Computed properties of ScHf2N3 (P-3m1)

The starting structure is a calculated one from the Open Quantum Materials Database.

Method
We optimised the atoms and lattice with plane-wave r2SCAN, keeping the symmetry. For comparison we relaxed it with the hybrid HSE06.

Computing times, on virtual CPUs of a shared AMD EPYC server
Method | k-points | One run
r2SCAN | 14×14×5 | 53 s on 1 CPU
r2SCAN+SOC | 14×14×5 | 2.2 min on 2 CPUs
HSE06 | 11×11×4 | 53 s on 4 CPUs
HISS+SOC | 11×11×4 | 2.5 min on 16 CPUs
One run is the wall time to compute the 6-atom cell from scratch, at fixed geometry with those k-points, plus any analysis of its bands, orbitals and charges, which differs between methods.

The plasma energy is the unscreened one, from the bands' slopes on the Fermi surface, which was sampled on a fine grid of its own, and not on the k-mesh. It is not the plasmon's energy, which is shifted by transitions between bands. Among metals that have been measured, Drude fits to optical data mostly come within 10% of such values for simple and noble metals. They are up to about 40% lower for transition metals and their compounds, and lower still for strongly correlated ones. The mean over directions is a root mean square. Spin-orbit coupling can matter with Hf: in tests on metals with 5d elements, it lowered the plasma energy by 5% typically and 17% at most. The resistivity is only the part that phonons cause in a perfect, ordered crystal, by the Boltzmann equation with harmonic phonons and no thermal expansion. In tests, half of 74 compounds measured 1.1 to 2 times r2SCAN's value, or 1.2 to 2.1 times PBEsol's, in part from their defects. A quarter measured more, carbides often several times as much, and a few about a third less than was computed. Spin-orbit coupling is left out, and can matter with Hf: in tests with Ta, W, Re, Ir and Pt, leaving it out put the resistivity 4 to 36% low. The mean over directions is the inverse of the mean conductivity, and is near a polycrystal's value. HSE06 tends to make a metal's bands too wide and its moments too large, so a GGA is often nearer to measurement.

Structure
The crystal is trigonal, P-3m1 (No. 164), with a = 3.192 Å, c = 7.822 Å. Its sites are N 1b (0, 0, 1/2), 2d (2/3, 1/3, 0.169); Sc 1a (0, 0, 0); Hf 2d (1/3, 2/3, 0.332).

Stability
At 0 K, r2SCAN finds no imaginary vibration in a supercell of 300 atoms.

Properties
Method | Formation energy (eV/atom) | Volume per atom (Å³) | Resistivity from phonons at 300 K (mean over directions), in μΩ cm | Drude plasma energy (mean over directions), in eV
r2SCAN | −2.042 | 11.51 | 14.7 | 7.12
HSE06 | −1.919 | 11.45 | n/a | n/a

It has no band gap in r2SCAN, and the states at the Fermi level are mainly Hf d and Sc d. It has none in HSE06 or HISS+SOC either.